Computed properties of HfTi2Se6 (C2/m)

This crystal was modelled from ZrPt2Se6 (C2/m; itself made from PtSe2 by substitution) by replacing Zr by Hf, then replacing Pt by Ti.

Structure relaxed by r2SCAN+rVV10 in the program VASP. Relaxed separately: rev-vdW-DF2 (VASP) and optPBE-vdW (VASP).

Computing times, on virtual CPUs of a shared Intel Xeon server
Method | k-points | One run
r2SCAN+rVV10 (VASP) | 8×8×4 | 4.7 min on 12 CPUs
rev-vdW-DF2 (VASP) | 8×8×4 | 2.6 min on 8 CPUs
optPBE-vdW (VASP) | 8×8×4 | 3.8 min on 6 CPUs
HSE06 (VASP) | 5×5×2 | 23 min on 16 CPUs
One run is the wall time to compute the 9-atom cell from scratch, at fixed geometry with those k-points, plus any analysis of its bands, orbitals and charges, which differs between methods.

optPBE-vdW is a nonlocal van der Waals functional whose exchange was fitted to molecular dimers. The density of states is a broadened average over interpolated bands, and can be 20% or more from the value at the Fermi level itself.

Monoclinic, C2/m (No. 12), with a = 13.770 Å, b = 3.628 Å, c = 8.750 Å, β = 107.2°
Se 4i (0.1405, 0, 0.025), 4i (0.5249, 0, 0.295), 4i (0.1985, 0, 0.645)
Hf 2c (0, 0, 1/2)
Ti 4i (0.3296, 0, 0.164)

Formation energy (eV/atom): r2SCAN+rVV10 gives −1.381, rev-vdW-DF2 gives −1.205, optPBE-vdW gives −1.217
Volume per atom (Å³): r2SCAN+rVV10 gives 23.20, rev-vdW-DF2 gives 22.62, optPBE-vdW gives 24.14
Density of states at E_F (states/eV per atom): r2SCAN+rVV10 gives 0.13, rev-vdW-DF2 gives 0.27, optPBE-vdW gives 0.23

It has no band gap in r2SCAN+rVV10, and the states at the Fermi level are mainly Ti d and Se p.